Relaxed structures: Ta3NbN4O4

The amount of C in Ta3NbN4O4 was varied, by putting it in place of one N atom (next to 1 Nb and 1 Ta) in cells of 36, 24 and 12 atoms. In each cell the atoms and the lattice relaxed.

C substituting for N (next to 1 Nb and 1 Ta) in Ta3NbN4O4 (Cm), 8.33% C, spin-polarized, relaxed in PBEsol:
36
Lattice="-2.051 -3.8607 6.389 4.4958 1.9295 6.3807 -6.5471 5.7906 0.0074" pbc="T T T"
N -3.48 3.864 0.931
Ta -2.983 1.93 1.288
Nb -5.663 3.875 1.321
O -5.15 5.783 1.342
O -2.866 1.94 3.173
O 0.798 1.949 3.239
O -5.732 3.864 3.23
O -3.389 -0.002 5.039
Ta -2.964 1.923 5.105
Ta 0.831 1.927 5.145
O -3.389 3.86 5.063
Ta -2.966 5.795 5.078
Ta -5.697 3.859 5.15
N 1.409 0.007 5.435
N -5.142 1.922 5.44
N -1.038 -1.929 5.479
N -1.058 1.93 5.501
N -1.059 5.785 5.489
N -3.048 5.816 7.249
C -3.053 -1.927 7.304
N -3.052 1.908 7.263
N 1.018 1.926 7.321
N -5.485 3.86 7.304
Ta 1.595 0.021 7.629
Ta -4.959 1.91 7.642
Nb -1.12 -1.929 7.704
O -0.644 0.009 7.721
Nb -1.164 1.914 7.713
O -0.747 3.858 7.72
O 1.68 -0.005 9.533
O -4.906 1.924 9.54
O -1.246 1.906 9.621
O 1.106 -1.931 11.416
Ta 1.558 -0.002 11.459
Ta -1.221 1.931 11.543
N -0.617 -0.002 11.857

C substituting for N (next to 1 Nb and 1 Ta) in Ta3NbN4O4 (Cm), 12.5% C, spin-polarized, relaxed in PBEsol:
24
Lattice="6.5581 1.9269 -0.0096 -0.005 7.7245 0.0048 -2.0602 3.8675 6.3977" pbc="T T T"
N 3.085 1.941 0.93
N 5.559 3.869 0.865
N 3.099 5.785 0.914
C 5.54 7.661 0.91
Ta 3.653 3.848 1.241
Nb 0.887 1.938 1.32
O 1.386 3.851 1.327
Nb 0.915 5.779 1.317
O 1.325 7.734 1.325
Ta 3.564 7.729 1.28
O 3.714 3.868 3.144
O 0.833 5.79 3.247
O 3.655 7.72 3.17
O 0.816 9.667 3.233
O 3.161 9.66 5.044
Ta 0.826 5.803 5.149
O 3.166 5.796 5.068
Ta 3.584 7.73 5.098
Ta 3.599 11.594 5.077
Ta 0.839 9.662 5.156
N 1.407 7.729 5.446
N -1.063 5.802 5.505
N -1.051 9.676 5.484
N 1.418 11.596 5.466

C substituting for N (next to 1 Nb and 1 Ta) in Ta3NbN4O4 (Cm), 25% C, spin-polarized, relaxed in r2SCAN:
12
Lattice="0 3.8684 0 2.1001 0 -6.4397 -6.6173 1.9342 0.0359" pbc="T T T"
C 1.072 1.934 -5.524
N -1.43 3.868 -5.504
O -3.137 1.934 -5.059
Ta -0.918 1.934 -5.146
Nb -3.609 3.868 -5.064
O -0.778 1.934 -3.253
O -3.714 3.868 -3.14
O -1.336 3.868 -1.358
Ta -0.877 1.934 -1.328
Ta -3.695 3.868 -1.229
N -3.09 1.934 -0.918
N -5.594 3.868 -0.9

C substituting for N (next to 1 Nb and 1 Ta) in Ta3NbN4O4 (Cm), 25% C, spin-polarized, relaxed in PBEsol:
12
Lattice="0 3.8628 0 2.0884 0 -6.404 -6.621 1.9314 0.0225" pbc="T T T"
C 1.067 1.931 -5.481
N -1.413 3.863 -5.479
O -3.167 1.931 -5.074
Ta -0.919 1.931 -5.135
Nb -3.606 3.863 -5.065
O -0.852 1.931 -3.233
O -3.666 3.863 -3.141
Ta -0.898 1.931 -1.302
O -1.334 3.863 -1.305
Ta -3.701 3.863 -1.235
N -3.108 1.931 -0.932
N -5.598 3.863 -0.907
